Monoclinic IrCoNi2Si8 from first principles

IrCoNi2Si8 was built from RuCoNi2Si8 (Cm; itself made from CoSi2 by substitution) by replacing Ru by Ir.

Structure relaxed by PBE in the program VASP. Relaxed separately: the machine-learned potential SevenNet-0.

Computing times, on virtual CPUs of a shared server
Method | k-points | One run
PBE (VASP) | 8×8×5 | 3.2 min on 6 CPUs
SevenNet-0 | n/a | under 1 s on 1 CPU
One run is the wall time to compute the 12-atom cell from scratch, at fixed geometry with those k-points, plus any analysis of its bands, orbitals and charges, which differs between methods.

The density of states is a broadened average over interpolated bands, and can be 20% or more from the value at the Fermi level itself. The properties listed below are for a state with no moment on Co or Ni.

Property | Method and value
Formation energy (eV/atom) | PBE gives −0.442, SevenNet-0 gives −0.434
Volume per atom (Å³) | PBE gives 13.76, SevenNet-0 gives 13.82
Bulk modulus (GPa) | SevenNet-0 gives 160
Density of states within 0.4 eV of E_F (states/eV per atom) | PBE gives 0.21

It has no band gap in PBE. The tight-binding model GFN1-xTB has no result, as it relaxes the crystal to another structure.

At 0 K, SevenNet-0 finds no imaginary vibration at the zone centre.

The crystal is monoclinic (Cm). Its primitive cell in POSCAR format:
IrCoNi2Si8
1.0
6.4378 -1.9339 0.0044
6.4378 1.9339 0.0044
-1.1461 0 6.6304
Si Co Ni Ir
8 1 2 1
Direct
0.5636 0.5636 0.1881
0.1853 0.1853 0.0686
0.8205 0.8205 0.9474
0.4449 0.4449 0.8245
0.0546 0.0546 0.6925
0.6807 0.6807 0.5446
0.3132 0.3132 0.4228
0.9372 0.9372 0.3117
0.0034 0.0034 0.0122
0.4963 0.4963 0.4975
0.7509 0.7509 0.2462
0.2493 0.2493 0.744